Orthorhombic Dy2Fe2PtSi5 from first principles

The starting structure is that of Sm2Pt3Si5 (Ibam), with Sm replaced by Dy, and the Pt on one of its sites replaced by Fe.

VASP relaxed the atoms and the lattice in PBE, with PBE PAW potentials (Si, Fe_pv, Dy_3, Pt), a 520 eV cutoff, Gaussian smearing of 0.1 eV and 5×5×5 k-points along the computed cell's own vectors. The spins are collinear and spin–orbit coupling is left out, so no moment has an orbital part. An atom's moment is the part within a sphere round it, so the atoms' moments needn't add up to the cell's. In a test, such moments on V to Ni lay typically 0.2 to 0.4 μB from measured ordered moments. In a test, a search of spin orders like the one below ended with antiparallel spins for three in four known antiferromagnets, and with parallel ones for seven in eight ferromagnets.

Computing times, on virtual CPUs of a shared Intel Xeon server
Method | k-points | Work | Runs | Total CPU time
PBE (VASP) | 5×5×5 | 1 cell of 20 atoms, relaxed | 6 | 6.2 h
A total includes any relaxation, mostly from another method's geometry, and further runs for band edges, spin states, other properties or references, whose cells and meshes can differ.

The 4f electrons of Dy are frozen in the core, as in Dy³⁺, so no computed moment includes theirs. By Hund's rules the free ion has 10 μB, from spin and orbit together, and a crystal's field can lower that. The PBE formation energy is against the pure elements, each relaxed by the same method, and has no fitted corrections. In a test on known compounds, such values lay typically 0.05 eV per atom from measured enthalpies, and over 0.18 in one case of ten. It doesn't show whether the crystal is stable against other compounds.

The crystal is orthorhombic (Ibam). Its 20-atom cell in fractional coordinates:
a, b, c = 8.088, 8.088, 8.088 Å; α, β, γ = 107.86°, 85.77°, 140.1°
Si 0.0297 0.75 0.2797
Si 0.9703 0.25 0.7203
Si 0.4703 0.75 0.7203
Si 0.5297 0.25 0.2797
Si 0.6088 0.8217 0.4305
Si 0.3912 0.1783 0.5695
Si 0.1088 0.6783 0.787
Si 0.8912 0.3217 0.213
Si 0.75 0.75 0
Si 0.25 0.25 0
Fe 0.6408 0.5898 0.2306
Fe 0.3592 0.4102 0.7694
Fe 0.1408 0.9102 0.0509
Fe 0.8592 0.0898 0.9491
Dy 0.8635 0.7694 0.6329
Dy 0.1365 0.2306 0.3671
Dy 0.3635 0.7306 0.0941
Dy 0.6365 0.2694 0.9059
Pt 0.75 0.25 0.5
Pt 0.25 0.75 0.5

Spin moments in μB, without the 4f electrons of Dy, in the same order of atoms:
PBE: 0.01 −0.01 −0.01 0.01 0.00 0.00 0.00 0.00 0.00 0.00 0.58 −0.58 0.58 −0.58 0.04 −0.04 0.04 −0.04 0.00 0.00

Property | Method and value
Net spin moment of the 20-atom cell, without the 4f electrons of Dy | PBE gives 0.00 μB
Formation energy | PBE gives −0.737 eV/atom
Volume | PBE gives 15.58 Å³ per atom

In PBE the state given has antiparallel spins that cancel, and no gap or one of under 0.1 eV. Its spins started with sizes of 3 μB on Fe. The crystal was first relaxed from a start with parallel spins, and two other patterns of signs were then tried at that geometry. The lower lay 4 meV per atom of Fe below the first state, so it was relaxed in its turn and is the one given. The first had parallel spins, with a net moment of 0.62 μB for this cell. So small a difference leaves the true order open. The relaxation kept the symmetry of the atoms and their starting spins. Any distortions of under 0.02 Å were then averaged out.